Orthorhombic Ge4SSeTe2 from first principles

The starting structure is that of GeSe (Fm-3m), with 1/2 of the Se replaced by Te and 1/4 of the Se replaced by S in one ordered arrangement.

The geometry is from r2SCAN (VASP, 500 eV cutoff) under symmetry constraints. Values from PBEsol (GPAW), the machine-learned potential PET-OMAD-S and revTPSS (VASP) follow a separate relaxation.

Computing times, on virtual CPUs of a shared Intel Xeon server
Method | k-points | One run
r2SCAN (VASP) | 6×6×10 | not given
r2SCAN (GPAW) | 6×6×10 | 3.8 min on 8 CPUs
PBEsol (GPAW) | 6×6×10 | 3.1 min on 2 CPUs
r2SCAN-L (VASP) | 6×6×10 | not given
revTPSS (VASP) | 6×6×10 | not given
PET-OMAD-S | n/a | under 1 s on 1 CPU
One run is the wall time to compute the 8-atom cell from scratch, at fixed geometry with those k-points, plus any analysis of its bands, orbitals and charges, which differs between methods.

A machine-learned potential finds that this structure, once disturbed, distorts and gains at least 63 meV per atom. The formation energy's elemental references include the S8 molecule.

The crystal is orthorhombic (Cmmm). Its primitive cell in JSON:
{"lattice_angstrom": [[4.0736, -5.7644, 0.0], [4.0736, 5.7644, 0.0], [0.0, 0.0, 4.0771]], "species": ["S", "Ge", "Ge", "Ge", "Ge", "Se", "Te", "Te"], "fractional": [[0.5, 0.5, 0.0], [0.7391, 0.2609, 0.0], [0.2507, 0.2507, 0.5], [0.7493, 0.7493, 0.5], [0.2609, 0.7391, 0.0], [0.0, 0.0, 0.0], [0.0, 0.5, 0.5], [0.5, 0.0, 0.5]]}

At 0 K, PET-OMAD-S finds it unstable, with imaginary vibration at the zone centre (down to 131i cm⁻¹).

Property | Method and value
Formation energy (eV/atom) | r2SCAN gives −0.005, PBEsol gives −0.119, PET-OMAD-S gives −0.109, revTPSS gives −0.109
Volume per atom (Å³) | r2SCAN gives 23.93, PBEsol gives 23.08, PET-OMAD-S gives 23.19, revTPSS gives 23.68
Bulk modulus (GPa) | PET-OMAD-S gives 60

It has no band gap in r2SCAN.